Computed properties of Hf2Pt3S2Se8 (P-3m1)

This crystal was built from Zr2Pt3S2Se8 (P-3m1; itself made from PtSe2 by substitution) by replacing Zr by Hf.

PBE+D3(BJ): plane-wave DFT (VASP), gave the structure
r2SCAN+rVV10: meta-GGA DFT (VASP), at the PBE+D3(BJ) geometry

Computing times, on virtual CPUs of a shared server
Method | k-points | One run
PBE+D3(BJ) (VASP) | 10×10×1 | 9.5 min on 4 CPUs
r2SCAN+rVV10 (VASP) | 10×10×1 | 25 min on 4 CPUs
One run is the wall time to compute the 15-atom cell from scratch, at fixed geometry with those k-points, plus any analysis of its bands, orbitals and charges, which differs between methods.

The density of states is a broadened average over interpolated bands, and can be 20% or more from the value at the Fermi level itself. The formation energy's elemental references include the S8 molecule.

Trigonal, P-3m1 (No. 164), with a = 3.706 Å, c = 27.178 Å
S 2d (2/3, 1/3, 0.1505)
Se 2d (1/3, 2/3, 0.0483), 2d (2/3, 1/3, 0.3606), 2d (1/3, 2/3, 0.2609), 2d (1/3, 2/3, 0.4572)
Hf 2c (0, 0, 0.2013)
Pt 1a (0, 0, 0), 2c (0, 0, 0.4093)

Property | Method and value
Formation energy (eV/atom) | PBE+D3(BJ) gives −0.819
Volume per atom (Å³) | PBE+D3(BJ) gives 21.55
Density of states within 0.4 eV of E_F (states/eV per atom) | PBE+D3(BJ) gives 0.16, r2SCAN+rVV10 gives 0.11

It has no band gap in PBE+D3(BJ), and the states at the Fermi level are mainly Se p and Hf d.